Relaxed structures: SnC

One point defect at a time was put into SnC: C vacancy; O interstitial. The perfect cell has 36 atoms. Its lattice was held, and the atoms relaxed.

SnC (P63mc), relaxed in PBEsol (Quantum ESPRESSO):
{"group": "P6_3mc", "cell": {"a": 3.56, "c": 5.828}, "sites": [["C", "2b", "1/3", "2/3", 0.6248], ["Sn", "2b", "1/3", "2/3", 0.0002]]}

A neutral C vacancy in SnC (P63mc), 36-atom cell, relaxed in PBEsol (Quantum ESPRESSO):
{"group": "R3m", "cell": {"a": 10.679, "c": 17.485}, "sites": [["C", "3a", 0, 0, 0.1521], ["C", "3a", 0, 0, 0.8198], ["C", "9b", 0.1109, 0.2218, 0.3197], ["C", "9b", 0.1109, 0.2219, 0.6527], ["C", "9b", 0.1111, 0.2222, 0.986], ["C", "18c", 0.0002, 0.3323, 0.486], ["Sn", "3a", 0, 0, 0.2769], ["Sn", "3a", 0, 0, 0.6069], ["Sn", "3a", 0, 0, 0.9449], ["Sn", "9b", 0.107, 0.2141, 0.4459], ["Sn", "9b", 0.1105, 0.2209, 0.7775], ["Sn", "9b", 0.1107, 0.5554, 0.7778], ["Sn", "18c", 0, 0.3334, 0.2781]]}

A neutral O interstitial in SnC (P63mc), 36-atom cell, relaxed in PBEsol (Quantum ESPRESSO):
37
Lattice="-5.3393 -3.0827 5.8285 0 6.1653 5.8285 -5.3393 3.0827 -5.8285" pbc="T T T"
Sn -5.363 5.162 -3.464
Sn -7.124 2.142 -2.899
Sn -3.597 2.098 -2.921
O -5.93 4.835 -1.614
C -3.612 2.109 -0.757
C -7.126 2.117 -0.713
C -5.409 5.136 -0.352
Sn -8.876 1.037 -0.072
Sn -1.857 1.021 -0.139
Sn -5.361 1.068 0.018
Sn -3.561 4.115 0.083
Sn -5.369 7.247 0.083
Sn -7.221 4.09 0.204
C -1.862 1.018 1.995
C -8.861 1.034 2.112
C -5.346 1.075 2.214
C -3.577 4.121 2.251
C -5.372 7.23 2.251
C -7.18 4.113 2.357
Sn -5.351 -0.996 2.899
Sn -3.52 2.065 2.93
Sn -1.794 5.141 2.907
Sn -7.147 2.057 2.96
Sn -8.944 5.17 2.96
Sn -5.365 5.161 2.955
C -5.36 -1.001 5.105
C -7.16 2.076 5.127
C -3.543 2.075 5.116
C -8.934 5.149 5.127
C -1.793 5.123 5.072
C -5.355 5.167 5.143
Sn -5.353 1.101 5.756
Sn -7.144 4.134 5.843
Sn -3.568 4.129 5.846
C -5.348 1.115 7.941
C -7.147 4.132 8.036
C -3.555 4.139 8.043
